Monoclinic Zr2HfPdSi4 from first principles

This crystal was derived from Zr2TiPtSi4 (Pm; itself made from TiSi by substitution) by replacing Ti by Hf, then replacing Pt by Pd.

The geometry is from r2SCAN (VASP, 450 eV cutoff) under symmetry constraints. Values from PBEsol (VASP) and the machine-learned potential MACE-MPA-0 follow a separate relaxation.

Computing times, on virtual CPUs of a shared Intel Xeon server
Method | k-points | One run
r2SCAN (VASP) | 7×9×5 | not given
r2SCAN (GPAW) | 7×9×5 | 6.2 min on 8 CPUs
PBEsol (VASP) | 7×9×5 | not given
revTPSS (VASP) | 7×9×5 | not given
MACE-MPA-0 | n/a | under 1 s on 1 CPU
One run is the wall time to compute the 8-atom cell from scratch, at fixed geometry with those k-points, plus any analysis of its bands, orbitals and charges, which differs between methods.

The density of states is a broadened average over interpolated bands, and can be 20% or more from the value at the Fermi level itself. The k-mesh alone can make changes of about 3% in the density of states, so its trend here is hardly resolved.

The crystal is monoclinic (Pm). Its primitive cell in POSCAR format:
Zr2HfPdSi4
1.0
5.1552 0 -0.0048
0 -3.73 0
0.0394 0 -7.1462
Si Hf Zr Pd
4 1 2 1
Direct
0.8597 0.5 0.4508
0.127 0 0.5517
0.3609 0 0.0261
0.6475 0.5 0.94
0.6248 0 0.6694
0.3823 0.5 0.3052
0.869 0 0.1747
0.1288 0.5 0.8822

At 0 K, MACE-MPA-0 finds no imaginary vibration in a supercell of 64 atoms.

Property | Method and value
Formation energy (eV/atom) | r2SCAN gives −0.661, PBEsol gives −0.721, MACE-MPA-0 gives −0.670
Volume per atom (Å³) | r2SCAN gives 17.18, PBEsol gives 16.57, MACE-MPA-0 gives 16.93
Bulk modulus (GPa) | MACE-MPA-0 gives 131
Density of states at E_F (states/eV per atom) | r2SCAN gives 0.46, PBEsol gives 0.51

It has no band gap in r2SCAN.